Trigonal PtMo2Se4Te2 from first principles

PtMo2Se4Te2 was derived from WMo2Se4Te2 (P3m1) by replacing W by Nb, then replacing Nb by Pt.

We optimised the atoms and lattice with plane-wave r2SCAN+rVV10 in VASP, keeping the symmetry. We then ran the hybrid HSE06 (VASP) on the result. For comparison we relaxed it with rev-vdW-DF2 (VASP).

Computing times, on virtual CPUs of a shared Intel Xeon server
Method | k-points | One run
r2SCAN+rVV10 (VASP) | 11×11×2 | not given
rev-vdW-DF2 (VASP) | 11×11×2 | not given
TM (VASP) | 11×11×2 | not given
HSE06 (VASP) | 10×10×2 | not given
PBEsol+DMFT (w2dynamics) | 12×12×2 | 14 min on 8 CPUs
One run is the wall time to compute the 9-atom cell from scratch, at fixed geometry with those k-points, plus any analysis of its bands, orbitals and charges, which differs between methods. HSE06 (VASP) takes its exact exchange from every second k-point along each axis. DMFT's k-points and times are for primitive cells, which can have fewer atoms, and one run covers its bands and all the iterations of its loop.

HSE06 tends to make a metal's bands too wide and its moments too large, so a GGA is often nearer to measurement. The density of states is a broadened average over interpolated bands, and can be 20% or more from the value at the Fermi level itself.

{"space_group": "P3m1 (No. 156)", "abc_angstrom": [3.459, 3.459, 20.364], "angles": [90, 90, 120], "sites": [["Se", "1b", 0.3333, 0.6667, 0.0794], ["Se", "1b", 0.3333, 0.6667, 0.2613], ["Se", "1b", 0.3333, 0.6667, 0.4197], ["Se", "1b", 0.3333, 0.6667, 0.9258], ["Mo", "1a", 0, 0, 0.3405], ["Mo", "1b", 0.3333, 0.6667, 0.6747], ["Te", "1a", 0, 0, 0.5847], ["Te", "1a", 0, 0, 0.7645], ["Pt", "1a", 0, 0, 0.0007]]}

Method | Formation energy (eV/atom) | Volume per atom (Å³) | Density of states at E_F (states/eV per atom)
r2SCAN+rVV10 | −0.293 | 23.45 | 0.32
HSE06 | n/a | n/a | 0.22
rev-vdW-DF2 | −0.250 | 23.01 | 0.36

It has no band gap in r2SCAN+rVV10, and the states at the Fermi level are mainly Se p and Pt d. It has none in HSE06 either. Dynamical mean-field theory (PBEsol+DMFT in w2dynamics; U = 3.2 eV and J = 0.53 eV on Mo d; a static U of 3 eV on Se p and 2 eV on Te p) describes the paramagnet at 600 K. Such results depend on U and J, and some true Mott insulators stay metals. The paramagnet is a Fermi liquid. It has a mass enhancement of 1.0 and no large unscreened d moment.